Y4AlInN6 (Pmmn)

Y4AlInN6 was built from Sc2GaN3 (Immm; itself made from ScN by substitution) by replacing Ga by In, then replacing Sc by Y, then making a 2 + 2 superlattice of In and Al (001) planes ({110} on the underlying cubic axes).

We optimised the atoms and lattice with plane-wave PBE in VASP, keeping the symmetry. We then ran the hybrid PBE0@PBE (GPAW) on the result. For comparison we relaxed it with the machine-learned potential SevenNet-l3i5.

Computing times, on virtual CPUs of a shared server
Method | k-points | One run
PBE (VASP) | 6×4×1 | not given
LAK (VASP) | 6×4×1 | not given
PBE0@PBE (GPAW) | 4×3×1 | 5.9 min on 8 CPUs
SevenNet-l3i5 | n/a | 1.5 s on 1 CPU
One run is the wall time to compute the 24-atom cell from scratch, at fixed geometry with those k-points, plus any analysis of its bands, orbitals and charges, which differs between methods.

A machine-learned potential finds that this structure, once disturbed, distorts and gains at least 29 meV per atom.

The crystal is orthorhombic, Pmmn (No. 59, origin choice 1), with a = 3.354 Å, b = 4.857 Å, c = 19.984 Å. Its sites are N 2b (1/2, 0, 0.3792), 2b (0, 1/2, 0.1290), 2b (0, 1/2, 0.4501), 2b (1/2, 0, 0.0416), 2b (1/2, 0, 0.2124), 2b (0, 1/2, 0.3035); Y 2a (0, 0, 0.4594), 2a (0, 0, 0.9560), 2a (0, 0, 0.7867), 2a (0, 0, 0.2980); Al 2a (0, 0, 0.6222); In 2a (0, 0, 0.1276). Y has 6 N at 2.32 to 2.47 Å; Al has 6 N at 2.21 to 2.43 Å; In has 6 N at 2.38 to 2.43 Å.

Property | Method and value
Band gap (eV) | PBE gives 0.95, PBE0@PBE gives 2.75
Formation energy (eV/atom) | PBE gives −1.163, SevenNet-l3i5 gives −1.180
Volume per atom (Å³) | PBE gives 13.56, SevenNet-l3i5 gives 13.60
Harmonic-mean electron mass (m_e) | PBE gives 0.338
Harmonic-mean hole mass (m_e) | PBE gives 0.44

In PBE the gap is direct in this ordered cell; the valence edge is mainly N p; the conduction edge is mainly Y d.

At 0 K, SevenNet-l3i5 finds it unstable, with imaginary vibration at the zone centre (down to 301i cm⁻¹).